Crystal record: Be2Zn3O5 (Imm2)

The starting structure is that of ZnO (F-43m), with 2/5 of the Zn replaced by Be in one ordered arrangement.

How was it computed?
VASP relaxed the cell in PBEsol, with PBE PAW potentials (Be, O, Zn), a 520 eV cutoff, Gaussian smearing of 0.02 eV. That geometry also served for LAK (VASP). A copy was also relaxed with the machine-learned potential MACE-MPA-0+D3(BJ).

Computing times, on virtual CPUs of a shared server
Method | k-points | One run
PBEsol (VASP) | 9×9×9 | 3 min on 2 CPUs
LAK (VASP) | 9×9×9 | 5.8 min on 8 CPUs
MACE-MPA-0+D3(BJ) | n/a | 1 s on 1 CPU
One run is the wall time to compute the 10-atom cell from scratch, at fixed geometry with those k-points, plus any analysis of its bands, orbitals and charges, which differs between methods.

Where are the atoms?
The crystal is orthorhombic (Imm2). Its primitive cell in extended XYZ format, in Å:
10
Lattice="-2.96 0 0 0 0 -4.1702 1.48 -7.7416 -2.0851" pbc="T T T"
Be 0 -4.533 -4.11
Be -1.48 -3.209 -2.025
O 0 0 -3.32
O 0 -5.961 -3.334
O -1.48 -4.408 -5.033
O 0 -3.334 -2.948
O -1.48 -1.781 -1.249
Zn 0 -1.762 -4.13
Zn -1.48 0 -2.041
Zn -1.48 -5.98 -2.045

Be has 4 O at 1.63 to 1.75 Å; Zn has 4 O at 1.94 to 1.97 Å.

What is known of its stability?
At 0 K, MACE-MPA-0+D3(BJ) finds no imaginary vibration in a supercell of 80 atoms.

What does the calculation predict?
Property | Method and value
Band gap (eV) | PBEsol gives 1.76, LAK gives 2.64
Formation energy (eV/atom) | PBEsol gives −1.946, MACE-MPA-0+D3(BJ) gives −2.020
Volume per atom (Å³) | PBEsol gives 9.56, MACE-MPA-0+D3(BJ) gives 9.69
Bulk modulus (GPa) | MACE-MPA-0+D3(BJ) gives 151
Harmonic-mean electron mass (m_e) | PBEsol gives 0.308

In PBEsol the gap is nearly direct; the valence edge is mainly O p; the conduction edge is mainly Zn s and O s.